Relaxed structures: Cu2ZnSnS4

A uniaxial stress strained Cu2ZnSnS4 along [001]. Positive strain is tensile. The atoms and the rest of the lattice relaxed, so that the only stress is the imposed one.

Cu2ZnSnS4 (I-42m), relaxed in revPBE+D3(BJ) (VASP):
{"group": "I-42m", "cell": {"a": 5.362, "c": 10.757}, "sites": [["Cu", "4d", 0, 0.5, 0.25], ["S", "8i", 0.2411, 0.2411, 0.8661], ["Sn", "2b", 0, 0, 0.5], ["Zn", "2a", 0, 0, 0]]}

Cu2ZnSnS4 (I-42m), -1.6% uniaxial strain along [001], relaxed in r2SCAN (VASP):
{"group": "I-42m", "cell": {"a": 5.436, "c": 10.681}, "sites": [["Cu", "4d", 0, 0.5, 0.25], ["S", "8i", 0.2427, 0.2427, 0.8668], ["Sn", "2b", 0, 0, 0.5], ["Zn", "2a", 0, 0, 0]]}

Cu2ZnSnS4 (I-42m), -1.6% uniaxial strain along [001], relaxed in PBEsol (GPAW):
{"group": "I-42m", "cell": {"a": 5.413, "c": 10.606}, "sites": [["Cu", "4d", 0, 0.5, 0.25], ["S", "8i", 0.2411, 0.2411, 0.8655], ["Sn", "2b", 0, 0, 0.5], ["Zn", "2a", 0, 0, 0]]}

Cu2ZnSnS4 (I-42m), -1.6% uniaxial strain along [001], relaxed in revPBE+D3(BJ) (VASP):
{"group": "I-42m", "cell": {"a": 5.396, "c": 10.588}, "sites": [["Cu", "4d", 0, 0.5, 0.25], ["S", "8i", 0.2412, 0.2412, 0.8657], ["Sn", "2b", 0, 0, 0.5], ["Zn", "2a", 0, 0, 0]]}

Cu2ZnSnS4 (I-42m), -1.6% uniaxial strain along [001], relaxed in LDA (SIESTA):
{"group": "I-42m", "cell": {"a": 5.38, "c": 10.574}, "sites": [["Cu", "4d", 0, 0.5, 0.25], ["S", "8i", 0.24, 0.24, 0.8642], ["Sn", "2b", 0, 0, 0.5], ["Zn", "2a", 0, 0, 0]]}

Cu2ZnSnS4 (I-42m), -0.8% uniaxial strain along [001], relaxed in r2SCAN (VASP):
{"group": "I-42m", "cell": {"a": 5.419, "c": 10.767}, "sites": [["Cu", "4d", 0, 0.5, 0.25], ["S", "8i", 0.2426, 0.2426, 0.867], ["Sn", "2b", 0, 0, 0.5], ["Zn", "2a", 0, 0, 0]]}

Cu2ZnSnS4 (I-42m), -0.8% uniaxial strain along [001], relaxed in PBEsol (GPAW):
{"group": "I-42m", "cell": {"a": 5.396, "c": 10.692}, "sites": [["Cu", "4d", 0, 0.5, 0.25], ["S", "8i", 0.2411, 0.2411, 0.8657], ["Sn", "2b", 0, 0, 0.5], ["Zn", "2a", 0, 0, 0]]}

Cu2ZnSnS4 (I-42m), -0.8% uniaxial strain along [001], relaxed in revPBE+D3(BJ) (VASP):
{"group": "I-42m", "cell": {"a": 5.378, "c": 10.674}, "sites": [["Cu", "4d", 0, 0.5, 0.25], ["S", "8i", 0.2412, 0.2412, 0.8659], ["Sn", "2b", 0, 0, 0.5], ["Zn", "2a", 0, 0, 0]]}

Cu2ZnSnS4 (I-42m), -0.8% uniaxial strain along [001], relaxed in LDA (SIESTA):
{"group": "I-42m", "cell": {"a": 5.363, "c": 10.66}, "sites": [["Cu", "4d", 0, 0.5, 0.25], ["S", "8i", 0.24, 0.24, 0.8644], ["Sn", "2b", 0, 0, 0.5], ["Zn", "2a", 0, 0, 0]]}

Cu2ZnSnS4 (I-42m), +0.8% uniaxial strain along [001], relaxed in r2SCAN (VASP):
{"group": "I-42m", "cell": {"a": 5.386, "c": 10.941}, "sites": [["Cu", "4d", 0, 0.5, 0.25], ["S", "8i", 0.2425, 0.2425, 0.8674], ["Sn", "2b", 0, 0, 0.5], ["Zn", "2a", 0, 0, 0]]}

Cu2ZnSnS4 (I-42m), +0.8% uniaxial strain along [001], relaxed in PBEsol (GPAW):
{"group": "I-42m", "cell": {"a": 5.363, "c": 10.865}, "sites": [["Cu", "4d", 0, 0.5, 0.25], ["S", "8i", 0.241, 0.241, 0.8661], ["Sn", "2b", 0, 0, 0.5], ["Zn", "2a", 0, 0, 0]]}

Cu2ZnSnS4 (I-42m), +0.8% uniaxial strain along [001], relaxed in revPBE+D3(BJ) (VASP):
{"group": "I-42m", "cell": {"a": 5.344, "c": 10.846}, "sites": [["Cu", "4d", 0, 0.5, 0.25], ["S", "8i", 0.2411, 0.2411, 0.8663], ["Sn", "2b", 0, 0, 0.5], ["Zn", "2a", 0, 0, 0]]}

Cu2ZnSnS4 (I-42m), +0.8% uniaxial strain along [001], relaxed in LDA (SIESTA):
{"group": "I-42m", "cell": {"a": 5.33, "c": 10.832}, "sites": [["Cu", "4d", 0, 0.5, 0.25], ["S", "8i", 0.2398, 0.2398, 0.8647], ["Sn", "2b", 0, 0, 0.5], ["Zn", "2a", 0, 0, 0]]}

Cu2ZnSnS4 (I-42m), +1.6% uniaxial strain along [001], relaxed in r2SCAN (VASP):
{"group": "I-42m", "cell": {"a": 5.371, "c": 11.028}, "sites": [["Cu", "4d", 0, 0.5, 0.25], ["S", "8i", 0.2425, 0.2425, 0.8677], ["Sn", "2b", 0, 0, 0.5], ["Zn", "2a", 0, 0, 0]]}

Cu2ZnSnS4 (I-42m), +1.6% uniaxial strain along [001], relaxed in PBEsol (GPAW):
{"group": "I-42m", "cell": {"a": 5.346, "c": 10.951}, "sites": [["Cu", "4d", 0, 0.5, 0.25], ["S", "8i", 0.2409, 0.2409, 0.8663], ["Sn", "2b", 0, 0, 0.5], ["Zn", "2a", 0, 0, 0]]}

Cu2ZnSnS4 (I-42m), +1.6% uniaxial strain along [001], relaxed in revPBE+D3(BJ) (VASP):
{"group": "I-42m", "cell": {"a": 5.327, "c": 10.932}, "sites": [["Cu", "4d", 0, 0.5, 0.25], ["S", "8i", 0.241, 0.241, 0.8664], ["Sn", "2b", 0, 0, 0.5], ["Zn", "2a", 0, 0, 0]]}

Cu2ZnSnS4 (I-42m), +1.6% uniaxial strain along [001], relaxed in LDA (SIESTA):
{"group": "I-42m", "cell": {"a": 5.314, "c": 10.918}, "sites": [["Cu", "4d", 0, 0.5, 0.25], ["S", "8i", 0.2398, 0.2398, 0.8649], ["Sn", "2b", 0, 0, 0.5], ["Zn", "2a", 0, 0, 0]]}

Cu2ZnSnS4 (I-42m), +1.6% uniaxial strain along [001], other dimensions held, relaxed in r2SCAN (VASP):
{"group": "I-42m", "cell": {"a": 5.403, "c": 11.028}, "sites": [["Cu", "4d", 0, 0.5, 0.25], ["S", "8i", 0.2428, 0.2428, 0.8677], ["Sn", "2b", 0, 0, 0.5], ["Zn", "2a", 0, 0, 0]]}

Cu2ZnSnS4 (I-42m), +1.6% uniaxial strain along [001], other dimensions held, relaxed in PBEsol (GPAW):
{"group": "I-42m", "cell": {"a": 5.38, "c": 10.951}, "sites": [["Cu", "4d", 0, 0.5, 0.25], ["S", "8i", 0.2412, 0.2412, 0.8663], ["Sn", "2b", 0, 0, 0.5], ["Zn", "2a", 0, 0, 0]]}

Cu2ZnSnS4 (I-42m), +1.6% uniaxial strain along [001], other dimensions held, relaxed in revPBE+D3(BJ) (VASP):
{"group": "I-42m", "cell": {"a": 5.361, "c": 10.932}, "sites": [["Cu", "4d", 0, 0.5, 0.25], ["S", "8i", 0.2413, 0.2413, 0.8665], ["Sn", "2b", 0, 0, 0.5], ["Zn", "2a", 0, 0, 0]]}

Cu2ZnSnS4 (I-42m), +1.6% uniaxial strain along [001], other dimensions held, relaxed in LDA (SIESTA):
{"group": "I-42m", "cell": {"a": 5.347, "c": 10.918}, "sites": [["Cu", "4d", 0, 0.5, 0.25], ["S", "8i", 0.2401, 0.2401, 0.8649], ["Sn", "2b", 0, 0, 0.5], ["Zn", "2a", 0, 0, 0]]}
